Relaxed structures: InAlSb2

In InAlSb2, one In atom in 7 was replaced by Cd or Hg. All runs used one cell of 28 atoms, in which the atoms and the lattice relaxed.

Cd substituting for In in InAlSb2 (R3m), 1 in 7, relaxed in PBEsol:
{"group": "R3", "cell": {"a": 11.802, "c": 21.991}, "sites": [["Al", "3a", 0, 0, 0.2128], ["Al", "9b", 0.0468, 0.8104, 0.8807], ["Al", "9b", 0.1421, 0.4273, 0.2141], ["Cd", "3a", 0, 0, 0.7187], ["In", "9b", 0.0516, 0.8117, 0.3817], ["In", "9b", 0.1401, 0.4265, 0.7144], ["Sb", "3a", 0, 0, 0.3342], ["Sb", "3a", 0, 0, 0.844], ["Sb", "9b", 0.0469, 0.8077, 0.0019], ["Sb", "9b", 0.048, 0.8099, 0.51], ["Sb", "9b", 0.1432, 0.4279, 0.8426], ["Sb", "9b", 0.1471, 0.4342, 0.3346]]}

Hg substituting for In in InAlSb2 (R3m), 1 in 7, relaxed in PBEsol:
{"group": "R3", "cell": {"a": 11.804, "c": 21.981}, "sites": [["Al", "3a", 0, 0, 0.9272], ["Al", "9b", 0.0469, 0.8101, 0.5948], ["Al", "9b", 0.1424, 0.4276, 0.9283], ["Hg", "3a", 0, 0, 0.4334], ["In", "9b", 0.0513, 0.8114, 0.0959], ["In", "9b", 0.1402, 0.4267, 0.4287], ["Sb", "3a", 0, 0, 0.0485], ["Sb", "3a", 0, 0, 0.5583], ["Sb", "9b", 0.0468, 0.8077, 0.7161], ["Sb", "9b", 0.048, 0.81, 0.2242], ["Sb", "9b", 0.1431, 0.428, 0.557], ["Sb", "9b", 0.1471, 0.4342, 0.0491]]}
